Relaxed structures: CdZn2S2Te

In CdZn2S2Te, one Te atom in 5 was replaced by P or Br. All runs used one cell of 30 atoms, in which the atoms and the lattice relaxed.

CdZn2S2Te (Imm2), relaxed in r2SCAN:
{"group": "Imm2", "cell": {"a": 4.046, "b": 12.45, "c": 5.726}, "sites": [["Cd", "2b", 0, 0.5, 0.0476], ["S", "4d", 0, 0.3197, 0.2617], ["Te", "2a", 0, 0, 0.2141], ["Zn", "4d", 0, 0.1832, 0.9824]]}

CdZn2S2Te (Imm2), relaxed in r2SCAN+D4:
{"group": "Imm2", "cell": {"a": 4.029, "b": 12.406, "c": 5.701}, "sites": [["Cd", "2b", 0, 0.5, 0.0484], ["S", "4d", 0, 0.3196, 0.2618], ["Te", "2a", 0, 0, 0.2139], ["Zn", "4d", 0, 0.1832, 0.9822]]}

CdZn2S2Te (Imm2), relaxed in HISS:
{"group": "Imm2", "cell": {"a": 4.041, "b": 12.407, "c": 5.727}, "sites": [["Cd", "2a", 0, 0, 0.046], ["S", "4d", 0, 0.1795, 0.2611], ["Te", "2b", 0, 0.5, 0.2162], ["Zn", "4d", 0, 0.3168, 0.9826]]}

P substituting for Te in CdZn2S2Te (Imm2), 1 in 5, spin-polarized, relaxed in r2SCAN:
30
Lattice="-5.8991 6.1747 2.892 5.8991 6.1747 -2.892 -7.8662 0 -5.7859" pbc="T T T"
S -3.93 3.973 -7.268
S -3.93 8.376 -7.268
Cd -3.651 6.175 -5.97
Cd -0.296 6.175 -5.992
Zn -7.887 2.293 -5.709
Zn -7.887 10.057 -5.709
S -5.927 2.206 -4.393
S -5.927 10.143 -4.393
Te 1.829 6.175 -4.154
Te -9.773 6.175 -4.14
Te -5.757 6.175 -4.111
P -1.963 6.175 -4.053
Zn -1.964 4.124 -2.915
Zn -1.964 8.225 -2.915
Zn -9.837 3.914 -2.787
Zn -5.895 3.891 -2.775
Zn 1.981 3.91 -2.797
Zn -9.837 8.435 -2.787
Zn 1.981 8.44 -2.797
Zn -5.895 8.459 -2.775
S -7.869 3.908 -1.494
S -3.903 3.953 -1.513
S -0.005 3.965 -1.532
S -7.869 8.441 -1.494
S -3.903 8.397 -1.513
S -0.005 8.385 -1.532
Cd -7.949 6.175 -0.315
Cd -3.943 6.175 -0.274
Cd 0.113 6.175 -0.292
Te -5.964 6.175 1.648

P substituting for Te in CdZn2S2Te (Imm2), 1 in 5, spin-polarized, relaxed in PBEsol (doubtful):
30
Lattice="-5.835 6.1185 2.8787 5.835 6.1185 -2.8787 -7.7809 0 -5.7599" pbc="T T T"
S -3.886 3.947 -7.225
S -3.886 8.291 -7.225
Cd -3.631 6.119 -5.905
Cd -0.268 6.119 -5.922
Zn -7.797 2.279 -5.668
Zn -7.797 9.958 -5.668
S -5.856 2.171 -4.364
S -5.856 10.066 -4.364
Te -9.689 6.119 -4.125
Te -5.764 6.119 -4.1
P -1.941 6.119 -4.055
Te 1.877 6.119 -4.131
Zn -1.946 4.096 -2.915
Zn -1.946 8.141 -2.915
Zn -9.732 3.874 -2.772
Zn -5.837 3.854 -2.77
Zn 1.967 3.871 -2.782
Zn -9.732 8.364 -2.772
Zn -5.837 8.383 -2.77
Zn 1.967 8.366 -2.782
S -7.784 3.877 -1.484
S -3.863 3.92 -1.513
S -0.01 3.924 -1.532
S -3.863 8.317 -1.513
S -0.01 8.313 -1.532
S -7.784 8.36 -1.484
Cd -7.826 6.119 -0.332
Cd -3.908 6.119 -0.303
Cd 0.077 6.119 -0.325
Te -5.878 6.119 1.653

P substituting for Te in CdZn2S2Te (Imm2), 1 in 5, spin-polarized, relaxed in r2SCAN+D4:
30
Lattice="-5.8713 6.1513 2.8811 5.8713 6.1513 -2.8811 -7.8293 0 -5.7645" pbc="T T T"
S -3.913 3.958 -7.24
S -3.913 8.344 -7.24
Cd -3.63 6.151 -5.95
Cd -0.3 6.151 -5.974
Zn -7.85 2.284 -5.688
Zn -7.85 10.019 -5.688
S -5.899 2.199 -4.377
S -5.899 10.104 -4.377
Te -9.725 6.151 -4.125
Te -5.728 6.151 -4.095
Te 1.817 6.151 -4.139
P -1.953 6.151 -4.035
Zn -1.955 4.108 -2.902
Zn -1.955 8.195 -2.902
Zn -9.791 3.9 -2.777
Zn -5.866 3.876 -2.764
Zn 1.972 3.896 -2.786
Zn -9.791 8.402 -2.777
Zn -5.866 8.426 -2.764
Zn 1.972 8.406 -2.786
S -7.832 3.892 -1.487
S -3.883 3.936 -1.507
S -0.006 3.948 -1.527
S -7.832 8.41 -1.487
S -3.883 8.366 -1.507
S -0.006 8.355 -1.527
Cd -7.915 6.151 -0.318
Cd -3.924 6.151 -0.276
Cd 0.116 6.151 -0.296
Te -5.938 6.151 1.643

Br substituting for Te in CdZn2S2Te (Imm2), 1 in 5, relaxed in r2SCAN:
30
Lattice="-5.917 6.2262 2.9042 5.917 6.2262 -2.9042 -7.891 0 -5.8116" pbc="T T T"
S -3.956 3.971 -7.375
S -3.956 8.482 -7.375
Cd -3.467 6.226 -6.179
Cd -0.493 6.226 -6.184
Zn -7.883 2.283 -5.739
Zn -7.883 10.17 -5.739
S -5.927 2.282 -4.441
S -5.927 10.171 -4.441
Te -5.632 6.226 -4.272
Te 1.69 6.226 -4.308
Te -9.793 6.226 -4.137
Br -1.975 6.226 -3.525
Zn -5.892 3.995 -2.865
Zn 1.954 4.021 -2.856
Zn 1.954 8.431 -2.856
Zn -5.892 8.458 -2.865
Zn -9.886 3.925 -2.841
Zn -9.886 8.527 -2.841
Zn -1.967 3.785 -2.675
Zn -1.967 8.668 -2.675
S -7.882 3.945 -1.542
S -3.96 3.964 -1.489
S 0.025 3.991 -1.5
S -7.882 8.508 -1.542
S -3.96 8.489 -1.489
S 0.025 8.461 -1.5
Cd -8.028 6.226 -0.308
Cd -3.913 6.226 -0.256
Cd 0.122 6.226 -0.238
Te -5.991 6.226 1.613

Br substituting for Te in CdZn2S2Te (Imm2), 1 in 5, relaxed in PBEsol (doubtful: it relaxed to a cell whose proportions differ from the given one's by over 8%):
30
Lattice="-5.8686 6.1668 2.8863 5.8686 6.1668 -2.8863 -7.8268 0 -5.7764" pbc="T T T"
S -3.923 3.935 -7.328
S -3.923 8.398 -7.328
Cd -3.439 6.167 -6.155
Cd -0.488 6.167 -6.155
Zn -7.817 2.268 -5.703
Zn -7.817 10.066 -5.703
S -5.88 2.258 -4.406
S -5.88 10.076 -4.406
Te -5.574 6.167 -4.257
Te 1.664 6.167 -4.286
Te -9.717 6.167 -4.111
Br -1.962 6.167 -3.535
Zn -9.806 3.889 -2.817
Zn -5.847 3.965 -2.843
Zn 1.941 3.984 -2.84
Zn 1.941 8.35 -2.84
Zn -9.806 8.445 -2.817
Zn -5.847 8.369 -2.843
Zn -1.951 3.753 -2.666
Zn -1.951 8.58 -2.666
S -7.818 3.923 -1.53
S -3.929 3.936 -1.479
S 0.026 3.965 -1.492
S -7.818 8.41 -1.53
S -3.929 8.398 -1.479
S 0.026 8.368 -1.492
Cd -7.961 6.167 -0.29
Cd -3.884 6.167 -0.25
Cd 0.119 6.167 -0.227
Te -5.938 6.167 1.612

Br substituting for Te in CdZn2S2Te (Imm2), 1 in 5, relaxed in r2SCAN+D4:
30
Lattice="-5.8929 6.2006 2.8929 5.8929 6.2006 -2.8929 -7.8594 0 -5.79" pbc="T T T"
S -3.942 3.955 -7.347
S -3.942 8.446 -7.347
Cd -3.447 6.201 -6.157
Cd -0.497 6.201 -6.161
Zn -7.85 2.271 -5.716
Zn -7.85 10.13 -5.716
S -5.902 2.272 -4.422
S -5.902 10.129 -4.422
Te -5.605 6.201 -4.257
Te 1.679 6.201 -4.294
Te -9.755 6.201 -4.12
Br -1.969 6.201 -3.509
Zn -5.868 3.98 -2.853
Zn -5.868 8.421 -2.853
Zn -9.847 3.909 -2.83
Zn 1.947 4.008 -2.844
Zn 1.947 8.393 -2.844
Zn -9.847 8.492 -2.83
Zn -1.959 3.768 -2.665
Zn -1.959 8.634 -2.665
S -7.85 3.927 -1.539
S -3.945 3.946 -1.483
S 0.025 3.975 -1.492
S 0.025 8.426 -1.492
S -7.85 8.475 -1.539
S -3.945 8.456 -1.483
Cd -7.998 6.201 -0.313
Cd -3.896 6.201 -0.261
Cd 0.122 6.201 -0.237
Te -5.966 6.201 1.605
